Relaxed structures: GaAlN2

One point defect at a time was put into GaAlN2: N vacancy (site 3 of 8); Ga-on-Al antisite (site 2 of 4); Ga vacancy (site 4 of 4). The perfect cell has 32 atoms. Its lattice was held, and the atoms relaxed.

GaAlN2 (Pm), relaxed in PBEsol (VASP):
{"group": "Pm", "cell": {"a": 7.455, "b": 3.147, "c": 7.457, "beta": 93.84}, "sites": [["Al", "1a", 0.8369, 0, 0.1718], ["Al", "1a", 0.9161, 0, 0.5807], ["Al", "1b", 0.1663, 0.5, 0.3343], ["Al", "1b", 0.5869, 0.5, 0.4175], ["Ga", "1a", 0.332, 0, 0.6634], ["Ga", "1a", 0.419, 0, 0.0879], ["Ga", "1b", 0.0816, 0.5, 0.9173], ["Ga", "1b", 0.6683, 0.5, 0.8343], ["N", "1a", 0.1385, 0, 0.4721], ["N", "1a", 0.2294, 0, 0.8951], ["N", "1a", 0.6513, 0, 0.9841], ["N", "1a", 0.7274, 0, 0.3948], ["N", "1b", 0.3942, 0.5, 0.237], ["N", "1b", 0.4801, 0.5, 0.6401], ["N", "1b", 0.8956, 0.5, 0.7196], ["N", "1b", 0.9765, 0.5, 0.1499]]}

A neutral N vacancy (site 3 of 8) in GaAlN2 (Pm), 32-atom cell, relaxed in PBEsol (VASP):
31
Lattice="0 -6.2938 0 7.4552 0 -0.0196 -0.4798 3.1469 7.4416" pbc="T T T"
Ga 3.085 -4.72 0.646
Ga 3.041 -1.573 0.629
N 7.223 -3.135 1.077
N 7.223 -0.012 1.077
Al 6.177 -4.72 1.245
Al 6.153 -1.573 1.256
N 2.821 -3.151 1.76
N 2.821 0.005 1.76
Al 1.076 -3.143 2.484
Al 1.076 -0.004 2.484
N 5.239 -4.72 2.911
N 5.231 -1.573 2.927
Al 4.174 -3.154 3.102
Al 4.174 0.007 3.102
N 0.792 -4.72 3.508
N 0.805 -1.573 3.514
Al 6.552 -1.573 4.31
Al 6.543 1.573 4.302
N 3.259 -3.161 4.768
N 3.259 0.014 4.768
Ga 2.158 -1.573 4.931
Ga 2.094 1.573 4.992
N 6.329 -3.151 5.341
N 6.329 0.004 5.341
Ga 4.582 -3.145 6.201
Ga 4.582 -0.002 6.201
N 1.291 -1.573 6.656
Ga 0.233 -3.204 6.799
Ga 0.233 0.057 6.799
N 4.387 -1.573 7.315
N 4.359 1.573 7.309

A neutral Ga-on-Al antisite (site 2 of 4) in GaAlN2 (Pm), 32-atom cell, relaxed in PBEsol (VASP):
32
Lattice="0 -6.2938 0 7.4552 0 -0.0196 -0.4798 3.1469 7.4416" pbc="T T T"
Ga 3.069 -4.72 0.647
Ga 3.082 -1.573 0.643
N 7.235 -3.115 1.094
N 7.235 -0.032 1.094
Ga 6.151 -4.72 1.256
Al 6.154 -1.573 1.262
N 2.83 -3.145 1.755
N 2.83 -0.002 1.755
Al 1.087 -3.143 2.491
Al 1.087 -0.004 2.491
N 5.236 -1.573 2.924
N 5.213 -4.72 2.964
Al 4.171 -3.142 3.099
Al 4.171 -0.005 3.099
N 0.806 -4.72 3.509
N 0.81 -1.573 3.52
Al 6.553 -1.573 4.306
Al 6.554 1.573 4.31
N 3.267 -3.146 4.752
N 3.267 -0.001 4.752
Ga 2.156 -1.573 4.939
Ga 2.157 1.573 4.924
N 6.333 -3.146 5.34
N 6.333 -0.001 5.34
Ga 4.579 -3.153 6.186
Ga 4.579 0.006 6.186
N 1.288 1.573 6.65
N 1.273 -1.573 6.659
Ga 0.172 -3.151 6.821
Ga 0.172 0.005 6.821
N 4.347 -1.573 7.275
N 4.384 1.573 7.31

A neutral Ga vacancy (site 4 of 4) in GaAlN2 (Pm), 32-atom cell, spin-polarized, relaxed in PBEsol (VASP):
31
Lattice="0 -6.2938 0 7.4552 0 -0.0196 -0.4798 3.1469 7.4416" pbc="T T T"
Ga 3.072 -4.729 0.648
Ga 3.072 -1.565 0.648
N 7.206 0 1.111
Al 6.153 -4.737 1.248
Al 6.153 -1.557 1.248
N 7.123 -3.147 1.261
N 2.838 -3.147 1.738
N 2.838 0 1.786
Al 1.105 -3.147 2.48
Al 1.087 0 2.489
N 5.234 -4.719 2.919
N 5.234 -1.575 2.919
Al 4.189 -3.147 3.078
Al 4.191 0 3.123
N 0.827 -4.721 3.513
N 0.827 -1.573 3.513
Al 6.573 -1.596 4.292
Al 6.573 1.596 4.292
N 3.281 -3.147 4.725
N 3.275 0 4.777
Ga 2.156 -1.569 4.934
Ga 2.156 1.569 4.934
N 6.194 0 5.182
N 6.316 -3.147 5.33
Ga 4.564 -3.147 6.18
Ga 4.604 0 6.234
N 1.354 -1.724 6.647
N 1.354 1.724 6.647
Ga 0.102 -3.147 6.832
N 4.383 -1.585 7.31
N 4.383 1.585 7.31
